Relaxed structures: Ir2Si

In Ir2Si, every Ir atom was replaced by Ni or Pt. Each began in the structure of Ir2Si, and the atoms and the lattice relaxed within its symmetry.

Ir2Si (Fm-3m), relaxed in SCAN+rVV10 (VASP):
{"group": "Fm-3m", "cell": {"a": 5.55}, "sites": [["Ir", "8c", 0.25, 0.25, 0.25], ["Si", "4a", 0, 0, 0]]}

Ir2Si (Fm-3m), relaxed in r2SCAN+rVV10 (our DFT code):
{"group": "Fm-3m", "cell": {"a": 5.596}, "sites": [["Ir", "8c", 0.25, 0.25, 0.25], ["Si", "4a", 0, 0, 0]]}

Ni2Si (Fm-3m), relaxed in LDA (VASP):
{"group": "Fm-3m", "cell": {"a": 5.213}, "sites": [["Ni", "8c", 0.25, 0.25, 0.25], ["Si", "4a", 0, 0, 0]]}

Ni2Si (Fm-3m), relaxed in SCAN+rVV10 (VASP):
{"group": "Fm-3m", "cell": {"a": 5.222}, "sites": [["Ni", "8c", 0.25, 0.25, 0.25], ["Si", "4a", 0, 0, 0]]}

Ni2Si (Fm-3m), relaxed in r2SCAN+rVV10 (our DFT code):
{"group": "Fm-3m", "cell": {"a": 5.249}, "sites": [["Ni", "8c", 0.25, 0.25, 0.25], ["Si", "4a", 0, 0, 0]]}

Pt2Si (Fm-3m), relaxed in LDA (VASP):
{"group": "Fm-3m", "cell": {"a": 5.657}, "sites": [["Pt", "8c", 0.25, 0.25, 0.25], ["Si", "4a", 0, 0, 0]]}

Pt2Si (Fm-3m), relaxed in SCAN+rVV10 (VASP):
{"group": "Fm-3m", "cell": {"a": 5.626}, "sites": [["Pt", "8c", 0.25, 0.25, 0.25], ["Si", "4a", 0, 0, 0]]}

Pt2Si (Fm-3m), relaxed in r2SCAN+rVV10 (our DFT code):
{"group": "Fm-3m", "cell": {"a": 5.678}, "sites": [["Pt", "8c", 0.25, 0.25, 0.25], ["Si", "4a", 0, 0, 0]]}

Ni2Si (Fm-3m), held on the lattice of Ir2Si, spin-polarized, relaxed in r2SCAN (our DFT code):
{"group": "Fm-3m", "cell": {"a": 5.61}, "sites": [["Ni", "8c", 0.25, 0.25, 0.25], ["Si", "4a", 0, 0, 0]]}

Ni2Si (Fm-3m), held on the lattice of Ir2Si, spin-polarized, relaxed in LDA (VASP):
{"group": "Fm-3m", "cell": {"a": 5.585}, "sites": [["Ni", "8c", 0.25, 0.25, 0.25], ["Si", "4a", 0, 0, 0]]}

Ni2Si (Fm-3m), held on the lattice of Ir2Si, spin-polarized, relaxed in SCAN+rVV10 (VASP):
{"group": "Fm-3m", "cell": {"a": 5.55}, "sites": [["Ni", "8c", 0.25, 0.25, 0.25], ["Si", "4a", 0, 0, 0]]}

Ni2Si (Fm-3m), held on the lattice of Ir2Si, spin-polarized, relaxed in r2SCAN+rVV10 (our DFT code):
{"group": "Fm-3m", "cell": {"a": 5.596}, "sites": [["Ni", "8c", 0.25, 0.25, 0.25], ["Si", "4a", 0, 0, 0]]}

Ni2Si (Fm-3m), held on the lattice of Ir2Si, spin-polarized, relaxed in HSE06 (our DFT code):
{"group": "Fm-3m", "cell": {"a": 5.591}, "sites": [["Ni", "8c", 0.25, 0.25, 0.25], ["Si", "4a", 0, 0, 0]]}
